Relaxed structures: MoS2

In strained MoS2, one Mo atom in 8 was replaced by Fe or W. All runs used one cell of 24 atoms, in which the atoms and the lattice normal to the strained plane relaxed.

Fe substituting for Mo in MoS2 (P63/mmc), under +2.4% of biaxial strain in the (0001) plane, 1 in 8, spin-polarized, relaxed in PBE+D3(BJ) (VASP):
{"group": "P-6m2", "cell": {"a": 6.447, "c": 11.903}, "sites": [["Fe", "1a", 0, 0, 0], ["Mo", "1f", "2/3", "1/3", 0.5], ["Mo", "3j", 0.5008, 0.0016, 0], ["Mo", "3k", 0.1667, 0.3334, 0.5], ["S", "2g", 0, 0, 0.3707], ["S", "2i", "2/3", "1/3", 0.1299], ["S", "6n", 0.0003, 0.5001, 0.3705], ["S", "6n", 0.1625, 0.3249, 0.1249]]}

W substituting for Mo in MoS2 (P63/mmc), under +2.4% of biaxial strain in the (0001) plane, 1 in 8, relaxed in PBE+D3(BJ) (VASP):
{"group": "P-6m2", "cell": {"a": 6.447, "c": 11.981}, "sites": [["Mo", "1f", "2/3", "1/3", 0.5], ["Mo", "3j", 0.5005, 0.0011, 0], ["Mo", "3k", 0.1667, 0.3334, 0.5], ["S", "2g", 0, 0, 0.3714], ["S", "2i", "2/3", "1/3", 0.1288], ["S", "6n", 0.1665, 0.3329, 0.1288], ["S", "6n", 0.5, 0, 0.3714], ["W", "1a", 0, 0, 0]]}
